Cubic NbMnFeSn from first principles

This crystal was built from TaMnFeSn (F-43m) by replacing Ta by Nb.

r2SCAN: meta-GGA DFT (our DFT code), gave the structure
HSE06: hybrid DFT (our DFT code), relaxed for itself
PBEsol: plane-wave DFT (VASP), relaxed for itself
RPA@r2SCAN: random-phase approximation (VASP), at the r2SCAN geometry

Computing times, on virtual CPUs of a shared AMD EPYC server
Method | k-points | One run
r2SCAN (our DFT code) | 11×11×11 | 46 s on 1 CPU
r2SCAN (VASP) | 11×11×11 | not given
PBEsol (VASP) | 11×11×11 | not given
r2SCAN+SOC (VASP) | 11×11×11 | not given
SCAN (GPAW) | 11×11×11 | not given
HSE06 (our DFT code) | 10×10×10 | 41 s on 6 CPUs
HISS (our DFT code) | 10×10×10 | 34 s on 6 CPUs
RPA@r2SCAN (VASP) | n/a | not given
One run is the wall time to compute the 4-atom cell from scratch, at fixed geometry with those k-points, plus any analysis of its bands, orbitals and charges, which differs between methods. The RPA's time for a cell covers about twenty starts of its program, on the primitive cell and several k-meshes, which count as one run.

The properties listed below are for a state with no moment on Fe or Mn. The formation energy's elemental references include antiferromagnetic fcc Mn. The RPA's numerical error is about 5 meV per atom in a crystal with a clear gap and 15 in one without, or at times three times that, so it doesn't resolve smaller differences. Its formation energies count from magnetic elements whose own energies can be 0.1 to 0.2 eV per atom off.

Property | r2SCAN | HSE06 | PBEsol | RPA@r2SCAN
Band gap (eV) | 0.30 | 1.02 | 0.00 | n/a
Formation energy (eV/atom) | 0.104 | 0.480 | −0.142 | −0.123
Volume per atom (Å³) | 14.22 | 14.03 | 13.98 | n/a
Bulk modulus (GPa) | n/a | 225 | n/a | n/a
Harmonic-mean electron mass (m_e) | 0.357 | 0.315 | n/a | n/a
Harmonic-mean hole mass (m_e) | 0.58 | 0.54 | n/a | n/a

In r2SCAN the gap is indirect; the valence edge is mainly Mn d and Fe d; the conduction edge is mainly Nb d. The hybrid HISS in our DFT code disagrees on the band gap, giving 1.46 eV.

At 0 K, r2SCAN finds no imaginary vibration at the zone centre. In r2SCAN it is unstable against its elements.

The crystal is cubic (F-43m). Its primitive cell in POSCAR format:
NbMnFeSn
1.0
0 3.0527 3.0527
3.0527 0 3.0527
3.0527 3.0527 0
Mn Fe Sn Nb
1 1 1 1
Direct
0.75 0.75 0.75
0.25 0.25 0.25
0.5 0.5 0.5
0 0 0